Relaxed structures: KW3O9

In KW3O9, every K atom was replaced by Na or Cs. Each began in the structure of KW3O9, and the atoms and the lattice relaxed within its symmetry.

CsW3O9 (P6/mmm), relaxed in PBE (Quantum ESPRESSO):
{"group": "P6/mmm", "cell": {"a": 7.486, "c": 3.855}, "sites": [["Cs", "1b", 0, 0, 0.5], ["O", "3g", 0, 0.5, 0.5], ["O", "6l", 0.2121, 0.4243, 0], ["W", "3f", 0, 0.5, 0]]}
